HfZr7N8 (P2/m)

The starting structure is that of ZrN (Fm-3m), with 1/8 of the Zr replaced by Hf in one ordered arrangement.

How was it computed?
VASP relaxed the cell in PBEsol, with PBE PAW potentials (N, Zr_sv, Hf_pv), a 520 eV cutoff, Gaussian smearing of 0.1 eV. A copy was also relaxed with the machine-learned potential PET-OMat-S.

Computing times, on virtual CPUs of a shared server
Method | k-points | One run
PBEsol (VASP) | 5×9×3 | 96 s on 4 CPUs
r2SCAN (VASP) | 5×9×3 | 2.5 min on 8 CPUs
PET-OMat-S | n/a | under 1 s on 1 CPU
One run is the wall time to compute the 16-atom cell from scratch, at fixed geometry with those k-points, plus any analysis of its bands, orbitals and charges, which differs between methods.

The density of states is a broadened average over interpolated bands, and can be 20% or more from the value at the Fermi level itself.

What does the calculation predict?
Method | Formation energy (eV/atom) | Volume per atom (Å³) | Bulk modulus (GPa) | Density of states within 0.4 eV of E_F (states/eV per atom)
PBEsol | −1.977 | 11.75 | n/a | 0.29
PET-OMat-S | −1.818 | 12.08 | 238 | n/a

It has no band gap in PBEsol, and the states at the Fermi level are mainly Zr d. With 7×12×4 k-points in place of 5×9×3, PBEsol gives a density of states within 0.4 eV of E_F of 0.32 states/eV per atom.

What is known of its stability?
At 0 K, PET-OMat-S finds no imaginary vibration in a supercell of 32 atoms.

Where are the atoms?
{"space_group": "P2/m (No. 10)", "abc_angstrom": [5.572, 3.215, 10.655], "angles": [90, 100.07, 90], "sites": [["N", "2m", 0.3744, 0, 0.125], ["N", "2n", 0.369, 0.5, 0.6231], ["N", "2m", 0.121, 0, 0.3786], ["N", "2n", 0.1241, 0.5, 0.8747], ["Zr", "2m", 0.7491, 0, 0.2498], ["Zr", "1e", 0.5, 0.5, 0], ["Zr", "2n", 0.2516, 0.5, 0.2509], ["Zr", "1g", 0.5, 0, 0.5], ["Zr", "1a", 0, 0, 0], ["Hf", "1f", 0, 0.5, 0.5]]}